Crystal record: Nb4Co4Ga2BiSb (I-4)

This crystal was derived from Nb2Co2GaSb (I-42d) by replacing 50% of the Sb by Bi in an ordered pattern.

Our DFT code relaxed the cell in HSE06, with our DFT code's soft PAW datasets, plane waves to 420 eV, Gaussian smearing of 0.02 eV, and energies, forces and stresses corrected to twice the k-points along each axis by r2SCAN's change. A copy was also relaxed with r2SCAN (our DFT code) and the machine-learned potential PET-OMat-S.

Computing times, on virtual CPUs of a shared AMD EPYC server
Method | k-points | One run
HSE06 (our DFT code) | 4×4×4 | 2.3 min on 2 CPUs
r2SCAN (our DFT code) | 6×6×6 | 2.3 min on 1 CPU
r2SCAN (our DFT code, second run) | 6×6×6 | 1.7 min on 1 CPU
DD-r2SCANH (VASP) | 4×4×4 | not given
PET-OMat-S | n/a | under 1 s on 1 CPU
One run is the wall time to compute the 12-atom cell from scratch, at fixed geometry with those k-points, plus any analysis of its bands, orbitals and charges, which differs between methods. One run of DD-r2SCANH (VASP) leaves out the run for its permittivity. Semilocal runs correct the energies, forces and stresses of HSE06 (our DFT code) for a coarse k-mesh, and a single run's time leaves them out.

The properties listed below are for a state with no moment on Co. Spin-orbit coupling is left out of the properties listed below, though the crystal holds Bi and Sb.

data_Nb4Co4Ga2BiSb
_symmetry_space_group_name_H-M 'I-4'
_symmetry_Int_Tables_number 82
_cell_length_a 5.817
_cell_length_b 5.817
_cell_length_c 11.602
_cell_angle_alpha 90
_cell_angle_beta 90
_cell_angle_gamma 90
loop_
_atom_site_label
_atom_site_fract_x
_atom_site_fract_y
_atom_site_fract_z
Co1 0.2453 0.2561 0.3764
Ga1 0 0.5 0.25
Ga2 0 0 0
Nb1 0 0.5 0.0091
Nb2 0 0 0.2427
Bi1 0.5 0 0.25
Sb1 0 0 0.5

Property | Method and value
Band gap (eV) | HSE06 gives 1.29, r2SCAN gives 1.05
Formation energy (eV/atom) | HSE06 gives −0.200, r2SCAN gives −0.292, PET-OMat-S gives −0.265
Volume per atom (Å³) | HSE06 gives 16.35, r2SCAN gives 16.64, PET-OMat-S gives 17.04
Bulk modulus (GPa) | PET-OMat-S gives 147

In HSE06 the gap is direct. Local-orbital PBEsol in the program CP2K disagrees on the band gap, giving 0.72 eV. vdW-DF2 typically makes a semiconductor's gap 1.0 eV too narrow. VdW-DF2 in the program VASP disagrees on the band gap, giving 0.72 eV.

At 0 K, HSE06 finds no imaginary vibration at the zone centre.